Relaxed structures: ZrSiC2

Films of ZrSiC2 with (11-20) faces were cut to different thicknesses. Each has the bulk's composition, and bare surfaces. Indices refer to the conventional cell of the ordered crystal (R3m). The in-plane lattice was held at the bulk's, and all atoms relaxed.

The (11-20) surface of ZrSiC2 (R3m), 4.9 Å film, relaxed in r2SCAN (VASP):
12
Lattice="5.9469 -0.0111 0 -1.8317 5.4319 0 0 0 16.287" pbc="T T F"
Zr 2.96 2.091 6.339
C 0.969 5.384 6.44
C 4.961 2.783 6.698
Si -0.6 4.591 6.857
C 0.186 0.118 8.143
Si 0.057 2.056 8.143
C 1.903 2.641 8.143
Zr 2.189 4.804 8.143
Si -0.6 4.591 9.43
C 4.961 2.783 9.588
C 0.969 5.384 9.847
Zr 2.96 2.091 9.948

The (11-20) surface of ZrSiC2 (R3m), 6.6 Å film, relaxed in r2SCAN (VASP):
16
Lattice="5.9469 -0.0111 0 -1.8317 5.4319 0 0 0 17.9304" pbc="T T F"
Zr 2.958 2.067 6.297
C 0.955 5.374 6.453
C 4.907 2.791 6.825
Si -0.607 4.601 6.958
C 1.892 2.648 8.038
Si 0.096 2.041 8.124
Zr 2.181 4.783 8.125
C 0.189 0.099 8.16
Zr 3.097 2.067 9.805
C -0.727 2.815 9.77
Si -0.82 4.757 9.806
C 0.976 5.364 9.892
Si 0.309 1.885 10.973
C 5.823 0.075 11.105
C 1.871 2.658 11.477
Zr 2.042 4.783 11.633

The (11-20) surface of ZrSiC2 (R3m), 8.2 Å film, relaxed in r2SCAN (VASP):
20
Lattice="5.9469 -0.0111 0 -1.8317 5.4319 0 0 0 19.5739" pbc="T T F"
Zr 2.926 2.059 6.284
C 0.872 5.364 6.394
C 4.864 2.759 6.869
Si -0.649 4.575 6.974
C 1.886 2.654 8.03
Zr 2.191 4.788 8.006
C 0.189 0.097 8.231
Si 0.097 2.052 8.195
Zr 3.1 2.098 9.787
C -0.663 2.787 9.787
Si -0.732 4.77 9.787
C 1.082 5.386 9.787
C 0.189 0.097 11.343
Si 0.097 2.052 11.379
C 1.886 2.654 11.544
Zr 2.191 4.788 11.568
Si -0.649 4.575 12.6
C 4.864 2.759 12.705
C 0.872 5.364 13.18
Zr 2.926 2.059 13.29

The (11-20) surface of ZrSiC2 (R3m), 9.9 Å film, relaxed in r2SCAN (VASP):
24
Lattice="5.9469 -0.0111 0 -1.8317 5.4319 0 0 0 21.2174" pbc="T T F"
Zr 2.882 2.037 6.264
C 0.806 5.353 6.392
C 4.785 2.739 6.966
Si -0.696 4.561 7.023
C 1.819 2.652 7.971
Zr 2.179 4.774 7.97
Si 0.075 2.036 8.245
C 0.17 0.085 8.288
Zr 3.147 2.104 9.656
Si -0.69 4.783 9.847
C 1.129 5.397 9.77
C -0.639 2.806 9.857
C 0.277 0.09 11.361
Si 0.226 2.067 11.37
C 2.045 2.681 11.447
Zr 2.231 4.82 11.561
C -0.746 2.801 12.929
Si -0.841 4.752 12.972
Zr 3.095 2.058 13.248
C 0.903 5.367 13.246
Si 0.22 1.845 14.195
C 5.701 0.023 14.252
C 1.722 2.638 14.826
Zr 1.966 4.753 14.953
